Zr4CuHg (P4/mmm)

The starting structure is that of Ti4AgCu (P4/mmm), with Ti replaced by Zr and Ag replaced by Hg.

Method
We optimised the atoms and lattice with plane-wave PBE in VASP, keeping the symmetry. For comparison we relaxed it with the machine-learned potential SevenNet-l3i5.

Computing times, on virtual CPUs of a shared server
Method | k-points | One run
PBE (VASP) | 11×11×3 | 2.9 min on 1 CPU
SevenNet-l3i5 | n/a | under 1 s on 1 CPU
One run is the wall time to compute the 6-atom cell from scratch, at fixed geometry with those k-points, plus any analysis of its bands, orbitals and charges, which differs between methods.

The density of states is a broadened average over interpolated bands, and can be 20% or more from the value at the Fermi level itself.

Structure
data_Zr4CuHg
_symmetry_space_group_name_H-M 'P4/mmm'
_symmetry_Int_Tables_number 123
_cell_length_a 3.205
_cell_length_b 3.205
_cell_length_c 12.246
_cell_angle_alpha 90
_cell_angle_beta 90
_cell_angle_gamma 90
loop_
_atom_site_label
_atom_site_fract_x
_atom_site_fract_y
_atom_site_fract_z
Cu1 0.5 0.5 0.5
Zr1 0.5 0.5 0.1786
Zr2 0 0 0.3584
Hg1 0 0 0

Properties
Property | PBE | SevenNet-l3i5
Formation energy (eV/atom) | −0.153 | −0.133
Volume per atom (Å³) | 20.96 | 21.24
Bulk modulus (GPa) | 101 | 94
Density of states at E_F (states/eV per atom) | 0.85 | n/a
Shear modulus (GPa) | 37 | 21
Highest phonon at Γ (cm⁻¹) | 194 | 170

It has no band gap in PBE, and the states at the Fermi level are mainly Zr d.

Stability
At 0 K, PBE finds no imaginary vibration at the zone centre.